Relaxed structures: FePt2Ni

Films of FePt2Ni with (110) faces were cut to different thicknesses. Each has the bulk's composition, and bare surfaces. Indices refer to the conventional cell of the ordered crystal (Pmmm). On the tetragonal axes of the simpler crystal in which Fe and Ni aren't told apart, (110) is of the type {101}. The in-plane lattice was held at the bulk's, and all atoms relaxed.

The (110) surface of FePt2Ni (Pmmm), 4.3 Å film, spin-polarized, relaxed in PBEsol (VASP):
8
Lattice="5.3878 0 0 0 4.5142 0 0 0 15.1567" pbc="T T F"
Ni 0 0.694 6.533
Fe 2.694 0.732 6.521
Pt 1.343 3.026 6.532
Pt 4.045 3.026 6.532
Pt 1.343 1.228 8.625
Pt 4.045 1.228 8.625
Fe 2.694 3.522 8.635
Ni 0 3.56 8.624

The (110) surface of FePt2Ni (Pmmm), 6.5 Å film, spin-polarized, relaxed in PBEsol (VASP):
12
Lattice="5.3878 0 0 0 4.5142 0 0 0 17.3133" pbc="T T F"
Ni 0 0.648 6.541
Fe 2.694 0.673 6.539
Pt 1.329 2.974 6.528
Pt 4.058 2.974 6.528
Pt 1.342 1.331 8.657
Pt 4.046 1.331 8.657
Ni 0 3.588 8.657
Fe 2.694 3.588 8.657
Ni 0 2.014 10.772
Fe 2.694 1.99 10.775
Pt 1.329 4.203 10.785
Pt 4.058 4.203 10.785

The (110) surface of FePt2Ni (Pmmm), 8.6 Å film, spin-polarized, relaxed in PBEsol (VASP):
16
Lattice="5.3878 0 0 0 4.5142 0 0 0 19.47" pbc="T T F"
Ni 0 0.623 6.548
Fe 2.694 0.66 6.527
Pt 1.333 2.949 6.525
Pt 4.055 2.949 6.525
Pt 1.341 1.296 8.655
Pt 4.047 1.296 8.655
Ni 0 3.559 8.662
Fe 2.694 3.555 8.659
Ni 0 2.027 10.808
Fe 2.694 2.03 10.811
Pt 1.341 4.29 10.815
Pt 4.047 4.29 10.815
Ni 0 0.448 12.922
Fe 2.694 0.411 12.943
Pt 1.333 2.636 12.945
Pt 4.055 2.636 12.945
